V4CN3 (Pmm2)

V4CN3 was modelled from Ta4CN3 (Pmm2; itself made from TaN by substitution) by replacing Ta by V.

r2SCAN: meta-GGA DFT (our DFT code), gave the structure
PBEsol: plane-wave DFT (our DFT code), relaxed for itself

Computing times, on virtual CPUs of a shared AMD EPYC server
Method | k-points | One run
r2SCAN (our DFT code) | 12×6×7 | 55 s on 1 CPU
PBEsol (our DFT code) | 12×6×7 | 30 s on 1 CPU
mBEEF (VASP) | 12×6×7 | not given
LAK (VASP) | 12×6×7 | not given
HSE06 (our DFT code) | 10×5×6 | 97 s on 2 CPUs
PBEsol+DMFT (w2dynamics) | 14×8×6 | not given
One run is the wall time to compute the 8-atom cell from scratch, at fixed geometry with those k-points, plus any analysis of its bands, orbitals and charges, which differs between methods. DMFT's k-points and times are for primitive cells, which can have fewer atoms, and one run covers its bands and all the iterations of its loop.

The formation energy's elemental references include diamond-cubic C. The resistivity is only the part that phonons cause in a perfect, ordered crystal, by the Boltzmann equation with harmonic phonons and no thermal expansion. In tests, half of 74 compounds measured 1.1 to 2 times r2SCAN's value, or 1.2 to 2.1 times PBEsol's, in part from their defects. A quarter measured more, carbides often several times as much, and a few about a third less than was computed. The mean over directions is the inverse of the mean conductivity, and is near a polycrystal's value.

The crystal is orthorhombic (Pmm2). Its primitive cell in extended XYZ format, in Å:
8
Lattice="2.6318 0 0 0 5.5114 0 0 0 4.7685" pbc="T T T"
C 0 2.756 0.795
N 0 0 0.8
N 0 1.369 3.176
N 0 4.143 3.176
V 1.316 4.141 0.001
V 1.316 1.371 0.001
V 1.316 2.756 2.392
V 1.316 0 2.377

At 0 K, r2SCAN finds no imaginary vibration in a supercell of 160 atoms.

Formation energy (eV/atom): r2SCAN gives −1.071, PBEsol gives −1.082
Volume per atom (Å³): r2SCAN gives 8.65, PBEsol gives 8.49
Resistivity from phonons at 300 K (mean over directions), in μΩ cm: r2SCAN gives 34.9, PBEsol gives 26.5
Bulk modulus (GPa): PBEsol gives 346

It has no band gap in r2SCAN, and the states at the Fermi level are mainly V d. It has none in HSE06 either. Dynamical mean-field theory (PBEsol+DMFT in w2dynamics; U = 5.8 eV and J = 0.64 eV on V d; a static U of 6 eV on N p) describes the paramagnet at 600 K. Such results depend on U and J, and some true Mott insulators stay metals. The paramagnet is a Fermi liquid. It has a mass enhancement of 1.3 and no large unscreened d moment.

A sample of this composition has been made, with a cell that fits Fm-3m (Roldán et al., 2014).